Relaxed structures: Nb3Te

Superlattices of Nb3Te and Ta3Te were built with (111) interfaces. Each has n planes of Nb and then n of Ta, and n was varied. Each stands free: its atoms and lattice relaxed, so the two kinds of layer share one in-plane lattice. The two pure crystals are given unstrained, in the same structure.

Nb3Te (Pm-3n), relaxed in N12 (VASP):
{"group": "Pm-3n", "cell": {"a": 5.213}, "sites": [["Nb", "6c", 0, 0.5, 0.25], ["Te", "2a", 0, 0, 0]]}

Nb3Te (Pm-3n), relaxed in HSEsol (our DFT code):
{"group": "Pm-3n", "cell": {"a": 5.2}, "sites": [["Nb", "6c", 0, 0.5, 0.25], ["Te", "2a", 0, 0, 0]]}

Ta3Nb3Te2 (R32), 1 + 1 superlattice, relaxed in r2SCAN (our DFT code):
{"group": "R32", "cell": {"a": 7.452, "c": 9.128}, "sites": [["Nb", "9e", 0, 0.2522, 0.5], ["Ta", "9d", 0, 0.7526, 0], ["Te", "6c", 0, 0, 0.2521]]}

Ta3Nb3Te2 (R32), 1 + 1 superlattice, relaxed in PBEsol (our DFT code):
{"group": "R32", "cell": {"a": 7.4, "c": 9.064}, "sites": [["Nb", "9e", 0, 0.252, 0.5], ["Ta", "9d", 0, 0.7523, 0], ["Te", "6c", 0, 0, 0.2521]]}

Ta3Nb3Te2 (R32), 1 + 1 superlattice, relaxed in N12 (VASP):
{"group": "R32", "cell": {"a": 7.379, "c": 9.033}, "sites": [["Nb", "9e", 0, 0.2522, 0.5], ["Ta", "9d", 0, 0.7522, 0], ["Te", "6c", 0, 0, 0.2524]]}

Ta3Nb3Te2 (R32), 1 + 1 superlattice, relaxed in HSE06 (our DFT code):
{"group": "R32", "cell": {"a": 7.419, "c": 9.089}, "sites": [["Nb", "9e", 0, 0.2522, 0.5], ["Ta", "9d", 0, 0.7526, 0], ["Te", "6c", 0, 0, 0.2523]]}

Ta3Nb3Te2 (R32), 1 + 1 superlattice, relaxed in HSEsol (our DFT code):
{"group": "R32", "cell": {"a": 7.368, "c": 9.026}, "sites": [["Nb", "9e", 0, 0.252, 0.5], ["Ta", "9d", 0, 0.7523, 0], ["Te", "6c", 0, 0, 0.252]]}

Ta3Nb3Te2 (R-3), 2 + 2 superlattice, relaxed in PBEsol (our DFT code):
{"group": "R-3", "cell": {"a": 7.4, "c": 18.139}, "sites": [["Nb", "18f", 0.0014, 0.2518, 0.3752], ["Ta", "18f", 0.0014, 0.752, 0.1253], ["Te", "3a", 0, 0, 0], ["Te", "3b", 0, 0, 0.5], ["Te", "6c", 0, 0, 0.251]]}

Ta3Nb3Te2 (R-3), 2 + 2 superlattice, relaxed in N12 (VASP):
{"group": "R-3", "cell": {"a": 7.379, "c": 18.077}, "sites": [["Nb", "18f", 0.0012, 0.252, 0.3753], ["Ta", "18f", 0.0015, 0.7522, 0.1255], ["Te", "3a", 0, 0, 0], ["Te", "3b", 0, 0, 0.5], ["Te", "6c", 0, 0, 0.2512]]}

Ta3Nb3Te2 (R-3), 2 + 2 superlattice, relaxed in HSE06 (our DFT code):
{"group": "R-3", "cell": {"a": 7.419, "c": 18.184}, "sites": [["Nb", "18f", 0.0015, 0.2519, 0.3752], ["Ta", "18f", 0.0017, 0.7522, 0.1253], ["Te", "3a", 0, 0, 0], ["Te", "3b", 0, 0, 0.5], ["Te", "6c", 0, 0, 0.2511]]}

Ta3Nb3Te2 (R-3), 2 + 2 superlattice, relaxed in HSEsol (our DFT code):
{"group": "R-3", "cell": {"a": 7.368, "c": 18.058}, "sites": [["Nb", "18f", 0.0014, 0.2517, 0.3751], ["Ta", "18f", 0.0016, 0.752, 0.1253], ["Te", "3a", 0, 0, 0], ["Te", "3b", 0, 0, 0.5], ["Te", "6c", 0, 0, 0.2509]]}

Ta3Te (Pm-3n), relaxed in PBEsol (our DFT code):
{"group": "Pm-3n", "cell": {"a": 5.241}, "sites": [["Ta", "6c", 0, 0.5, 0.25], ["Te", "2a", 0, 0, 0]]}

Ta3Te (Pm-3n), relaxed in N12 (VASP):
{"group": "Pm-3n", "cell": {"a": 5.224}, "sites": [["Ta", "6c", 0, 0.5, 0.25], ["Te", "2a", 0, 0, 0]]}

Ta3Te (Pm-3n), relaxed in HSE06 (our DFT code):
{"group": "Pm-3n", "cell": {"a": 5.26}, "sites": [["Ta", "6c", 0, 0.5, 0.25], ["Te", "2a", 0, 0, 0]]}

Ta3Te (Pm-3n), relaxed in HSEsol (our DFT code):
{"group": "Pm-3n", "cell": {"a": 5.222}, "sites": [["Ta", "6c", 0, 0.5, 0.25], ["Te", "2a", 0, 0, 0]]}
